Relaxed structures: As2S3

In As2S3, every As atom was replaced by P or Bi. Each began in the structure of As2S3, and the atoms and the lattice relaxed within its symmetry.

As2S3 (P21/c), relaxed in r2SCAN+D3(BJ) (VASP):
{"group": "P2_1/c", "cell": {"a": 4.28, "b": 9.61, "c": 12.173, "beta": 110.09}, "sites": [["As", "4e", 0.0989, 0.6925, 0.2342], ["As", "4e", 0.3761, 0.679, 0.5129], ["S", "4e", 0.0563, 0.2059, 0.6224], ["S", "4e", 0.1667, 0.6028, 0.6515], ["S", "4e", 0.3866, 0.1221, 0.4004]]}

As2S3 (P21/c), relaxed in rev-vdW-DF2 (Quantum ESPRESSO):
{"group": "P2_1/c", "cell": {"a": 4.154, "b": 9.543, "c": 12.277, "beta": 109.32}, "sites": [["As", "4e", 0.1076, 0.6915, 0.2366], ["As", "4e", 0.3819, 0.6778, 0.5131], ["S", "4e", 0.0677, 0.2041, 0.621], ["S", "4e", 0.1648, 0.5978, 0.6536], ["S", "4e", 0.3907, 0.1179, 0.3999]]}

P2S3 (P21/c), relaxed in r2SCAN+D3(BJ) (VASP):
{"group": "P2_1/c", "cell": {"a": 4.375, "b": 9.58, "c": 11.542, "beta": 111.68}, "sites": [["P", "4e", 0.1142, 0.6973, 0.2292], ["P", "4e", 0.3985, 0.6833, 0.5156], ["S", "4e", 0.0026, 0.2111, 0.6236], ["S", "4e", 0.2146, 0.6133, 0.6515], ["S", "4e", 0.3399, 0.1314, 0.4033]]}

P2S3 (P21/c), relaxed in rev-vdW-DF2 (Quantum ESPRESSO):
{"group": "P2_1/c", "cell": {"a": 4.248, "b": 9.505, "c": 11.643, "beta": 110.87}, "sites": [["P", "4e", 0.1221, 0.6966, 0.2319], ["P", "4e", 0.4005, 0.6807, 0.5139], ["S", "4e", 0.0174, 0.2085, 0.6231], ["S", "4e", 0.2102, 0.607, 0.6526], ["S", "4e", 0.3453, 0.1278, 0.4032]]}

Bi2S3 (P21/c), relaxed in r2SCAN+D3(BJ) (VASP):
{"group": "P2_1/c", "cell": {"a": 3.942, "b": 9.706, "c": 13.855, "beta": 106.51}, "sites": [["Bi", "4e", 0.2407, 0.6528, 0.2415], ["Bi", "4e", 0.4856, 0.1836, 0.9854], ["S", "4e", 0.117, 0.2221, 0.6172], ["S", "4e", 0.1594, 0.6024, 0.6595], ["S", "4e", 0.3925, 0.0868, 0.3925]]}

Bi2S3 (started in P21/c), relaxed in rev-vdW-DF2 (Quantum ESPRESSO) (doubtful: it relaxed to a cell whose proportions differ from the given one's by over 8%):
{"group": "Pnnm", "cell": {"a": 9.649, "b": 13.384, "c": 3.955}, "sites": [["Bi", "4g", 0.1448, 0.2562, 0.5], ["Bi", "4g", 0.1839, 0.983, 0.5], ["S", "4g", 0.08, 0.392, 0], ["S", "4g", 0.1032, 0.8382, 0], ["S", "4g", 0.2238, 0.6177, 0.5]]}

P2S3 (P21/c), held on the lattice of As2S3, relaxed in r2SCAN+D3(BJ) (VASP):
{"group": "P2_1/c", "cell": {"a": 4.281, "b": 9.611, "c": 12.172, "beta": 110.09}, "sites": [["P", "4e", 0.0743, 0.7002, 0.2299], ["P", "4e", 0.3604, 0.6904, 0.5148], ["S", "4e", 0.0291, 0.2025, 0.6249], ["S", "4e", 0.164, 0.6159, 0.6435], ["S", "4e", 0.3777, 0.1287, 0.3969]]}

P2S3 (P21/c), held on the lattice of As2S3, relaxed in rev-vdW-DF2 (Quantum ESPRESSO):
{"group": "P2_1/c", "cell": {"a": 4.154, "b": 9.544, "c": 12.277, "beta": 109.32}, "sites": [["P", "4e", 0.0874, 0.6979, 0.2319], ["P", "4e", 0.3702, 0.6869, 0.514], ["S", "4e", 0.0395, 0.2028, 0.6243], ["S", "4e", 0.168, 0.6104, 0.6464], ["S", "4e", 0.3781, 0.125, 0.3983]]}
